YMoFe11 (Imm2)

The starting structure is Materials Project mp-1216008.

Method
VASP relaxed the atoms and the lattice in PBE, with PBE PAW potentials (Fe_pv, Y_sv, Mo_pv), a 520 eV cutoff, Gaussian smearing of 0.1 eV and 6×6×6 k-points along the computed cell's own vectors. The spins are collinear and spin–orbit coupling is left out, so no moment has an orbital part. An atom's moment is the part within a sphere round it, so the atoms' moments needn't add up to the cell's. In a test, such moments on V to Ni lay typically 0.2 to 0.4 μB from measured ordered moments. In a test, a search of spin orders like the one below ended with antiparallel spins for three in four known antiferromagnets, and with parallel ones for seven in eight ferromagnets.

Computing times, on virtual CPUs of a shared Intel Xeon server
Method | k-points | Work | Runs | Total CPU time
PBE (VASP) | 6×6×6 | 1 cell of 13 atoms, relaxed | 6 | 34 h
A total includes any relaxation, mostly from another method's geometry, and further runs for band edges, spin states, other properties or references, whose cells and meshes can differ.

The PBE formation energy is against the pure elements, each relaxed by the same method, and has no fitted corrections. In a test on known compounds, such values lay typically 0.05 eV per atom from measured enthalpies, and over 0.18 in one case of ten. It doesn't show whether the crystal is stable against other compounds.

Results
Net spin moment of the 13-atom cell: PBE gives 20.79 μB
Formation energy: PBE gives −0.018 eV/atom
Volume: PBE gives 12.95 Å³ per atom

In PBE the state given has antiparallel spins that don't cancel, and no gap or one of under 0.1 eV. Its spins started with sizes of 3 μB on Fe. The crystal was first relaxed from a start with parallel spins, and two other patterns of signs were then tried at that geometry. The first state is the one given. The nearest other had antiparallel spins that cancel, and lay 64 meV per atom of Fe above it. An order that wasn't tried may lie lower. The relaxation kept the symmetry of the atoms and their starting spins. Any distortions of under 0.02 Å were then averaged out.

Structure
The crystal is orthorhombic (Imm2). Its 13-atom cell in POSCAR format:
YMoFe11
1.0
-2.3479 4.2112 4.2563
2.3479 -4.2112 4.2563
2.3479 4.2112 -4.2563
Fe Y Mo
11 1 1
Direct
0.5009 0.5008 0.4991
0.5009 0.0018 0.0002
0.0017 0.5008 0.9998
0.0017 0.0018 0.5009
0.2327 0.7327 0.5
0.7699 0.2699 0.5
0.7779 0.4986 0.2793
0.2194 0.4986 0.7207
0.3586 0.3586 0
0.3576 0.9997 0.3579
0.6418 0.9997 0.6421
0.0062 0.0062 0
0.6308 0.6308 0

Spin moments in μB, in the same order of atoms:
PBE: 1.75 1.75 1.75 1.75 2.20 1.95 2.19 2.19 1.94 2.45 2.45 −0.33 −0.84

Experiment
The measured saturation moment per atom is 1.508 μB at 5 K (Ayres de Campos et al., 1999; on samples of about this composition whose sites are disordered; it includes the orbital moment), while PBE gives 1.60 μB. The measured ordered moment of Fe is 2 μB at 6 K (Ayres de Campos et al., 1999; on samples of about this composition whose sites are disordered; it includes the orbital moment), while PBE gives 2.45 μB.